Trigonal ZnHg6Te7 from first principles

ZnHg6Te7 was modelled from PbCd6Te7 (R3m; itself made from CdTe by substitution) by replacing Cd by Hg, then replacing Pb by Zn.

Method
We optimised the atoms and lattice with plane-wave r2SCAN in VASP, keeping the symmetry. We then ran the hybrid SOGGA11-X (VASP) on the result. For comparison we relaxed it with PBEsol (VASP) and the machine-learned potential PET-OMAD-S.

Computing times, on virtual CPUs of a shared Intel Xeon server
Method | k-points | One run
r2SCAN (VASP) | 6×6×6 | 3.7 min on 16 CPUs
PBEsol (VASP) | 6×6×6 | 3.1 min on 4 CPUs
SOGGA11-X (VASP) | 3×3×3 | 8.1 min on 16 CPUs
PET-OMAD-S | n/a | under 1 s on 1 CPU
One run is the wall time to compute the 14-atom cell from scratch, at fixed geometry with those k-points, plus any analysis of its bands, orbitals and charges, which differs between methods.

Spin-orbit coupling is left out of the properties listed below, though the crystal holds Hg and Te. SOGGA11-X is a global hybrid GGA of the Minnesota family, with many parameters that were fitted to molecules. SOGGA11-X typically makes a semiconductor's gap 1.6 eV too wide.

Structure
The crystal is trigonal (R3m). Its primitive cell in POSCAR format:
ZnHg6Te7
1.0
2.3027 3.9884 0
-2.3027 3.9884 0
0 -2.659 26.3373
Hg Te Zn
6 7 1
Direct
0.9987 0.9987 0.9962
0.2836 0.2836 0.8507
0.8589 0.8589 0.5768
0.144 0.144 0.4319
0.4289 0.4289 0.2867
0.7138 0.7138 0.1415
0.9628 0.9628 0.8885
0.2475 0.2475 0.7426
0.538 0.538 0.6141
0.8231 0.8231 0.4693
0.1081 0.1081 0.3242
0.393 0.393 0.179
0.6779 0.6779 0.0337
0.5715 0.5715 0.7146

Zn has 4 Te at 2.65 to 2.76 Å; Hg has 4 Te at 2.83 to 2.85 Å.

Properties
Method | Band gap (eV) | Formation energy (eV/atom) | Volume per atom (Å³) | Bulk modulus (GPa)
r2SCAN | 0.00 | −0.235 | 34.56 | n/a
PBEsol | 0.00 | −0.169 | 33.65 | n/a
PET-OMAD-S | n/a | −0.164 | 33.66 | 41
SOGGA11-X | 1.41 | n/a | n/a | n/a

It has no band gap in r2SCAN.

Stability
At 0 K, PET-OMAD-S finds a vibration that is very soft or unstable.